Relaxed structures: Cu2InGaO4

In Cu2InGaO4, one Ga atom in 4 was replaced by Mg, Si or Pb. All runs used one cell of 32 atoms, in which the atoms and the lattice relaxed.

Mg substituting for Ga in Cu2InGaO4 (P-3m1), 1 in 4, relaxed in PBE (VASP):
{"group": "P-3m1", "cell": {"a": 6.411, "c": 11.63}, "sites": [["Cu", "2d", "1/3", "2/3", 0.7566], ["Cu", "6i", 0.1746, 0.3491, 0.2406], ["Ga", "3e", 0, 0.5, 0], ["In", "1b", 0, 0, 0.5], ["In", "3f", 0, 0.5, 0.5], ["Mg", "1a", 0, 0, 0], ["O", "2d", "1/3", "2/3", 0.5973], ["O", "2d", "1/3", "2/3", 0.9133], ["O", "6i", 0.1668, 0.3336, 0.4012], ["O", "6i", 0.1734, 0.3468, 0.083]]}

Pb substituting for Ga in Cu2InGaO4 (P-3m1), 1 in 4, spin-polarized, relaxed in PBE (VASP):
{"group": "P-3m1", "cell": {"a": 6.561, "c": 11.659}, "sites": [["Cu", "2d", "1/3", "2/3", 0.7543], ["Cu", "6i", 0.1852, 0.3703, 0.246], ["Ga", "3e", 0, 0.5, 0], ["In", "1b", 0, 0, 0.5], ["In", "3f", 0, 0.5, 0.5], ["O", "2d", "1/3", "2/3", 0.5951], ["O", "2d", "1/3", "2/3", 0.9121], ["O", "6i", 0.1671, 0.3342, 0.4049], ["O", "6i", 0.1857, 0.3714, 0.0869], ["Pb", "1a", 0, 0, 0]]}
